Relaxed structures: WMo2

In WMo2, every W atom was replaced by Ti, V or Ta. Each began in the structure of WMo2, and the atoms and the lattice relaxed within its symmetry.

WMo2 (Cmcm), relaxed in r2SCAN:
{"group": "Cmcm", "cell": {"a": 4.467, "b": 13.395, "c": 3.154}, "sites": [["Mo", "4c", 0, 0.0833, 0.75], ["Mo", "4c", 0, 0.2498, 0.25], ["W", "4c", 0, 0.4164, 0.75]]}

WMo2 (Cmcm), relaxed in PBEsol:
{"group": "Cmcm", "cell": {"a": 4.444, "b": 13.309, "c": 3.133}, "sites": [["Mo", "4c", 0, 0.0834, 0.75], ["Mo", "4c", 0, 0.2499, 0.25], ["W", "4c", 0, 0.4163, 0.75]]}

TiMo2 (Cmcm), relaxed in r2SCAN:
{"group": "Cmcm", "cell": {"a": 4.4, "b": 13.577, "c": 3.156}, "sites": [["Mo", "4c", 0, 0.0824, 0.75], ["Mo", "4c", 0, 0.2445, 0.25], ["Ti", "4c", 0, 0.4122, 0.75]]}

TiMo2 (Cmcm), relaxed in PBEsol:
{"group": "Cmcm", "cell": {"a": 4.379, "b": 13.454, "c": 3.125}, "sites": [["Mo", "4c", 0, 0.0826, 0.75], ["Mo", "4c", 0, 0.2454, 0.25], ["Ti", "4c", 0, 0.4127, 0.75]]}

VMo2 (Cmcm), relaxed in r2SCAN:
{"group": "Cmcm", "cell": {"a": 4.358, "b": 13.142, "c": 3.102}, "sites": [["Mo", "4c", 0, 0.0822, 0.75], ["Mo", "4c", 0, 0.2501, 0.25], ["V", "4c", 0, 0.4177, 0.75]]}

VMo2 (Cmcm), relaxed in PBEsol:
{"group": "Cmcm", "cell": {"a": 4.33, "b": 13.053, "c": 3.08}, "sites": [["Mo", "4c", 0, 0.0822, 0.75], ["Mo", "4c", 0, 0.2503, 0.25], ["V", "4c", 0, 0.4179, 0.75]]}

TaMo2 (Cmcm), relaxed in r2SCAN:
{"group": "Cmcm", "cell": {"a": 4.509, "b": 13.594, "c": 3.195}, "sites": [["Mo", "4c", 0, 0.0837, 0.75], ["Mo", "4c", 0, 0.247, 0.25], ["Ta", "4c", 0, 0.4134, 0.75]]}

TaMo2 (Cmcm), relaxed in PBEsol:
{"group": "Cmcm", "cell": {"a": 4.483, "b": 13.495, "c": 3.174}, "sites": [["Mo", "4c", 0, 0.0838, 0.75], ["Mo", "4c", 0, 0.2473, 0.25], ["Ta", "4c", 0, 0.4136, 0.75]]}

TaMo2 (Cmcm), held on the lattice of WMo2, relaxed in r2SCAN:
{"group": "Cmcm", "cell": {"a": 4.467, "b": 13.395, "c": 3.154}, "sites": [["Mo", "4c", 0, 0.0836, 0.75], ["Mo", "4c", 0, 0.2471, 0.25], ["Ta", "4c", 0, 0.4135, 0.75]]}

TaMo2 (Cmcm), held on the lattice of WMo2, relaxed in PBEsol:
{"group": "Cmcm", "cell": {"a": 4.445, "b": 13.309, "c": 3.133}, "sites": [["Mo", "4c", 0, 0.0837, 0.75], ["Mo", "4c", 0, 0.2474, 0.25], ["Ta", "4c", 0, 0.4137, 0.75]]}
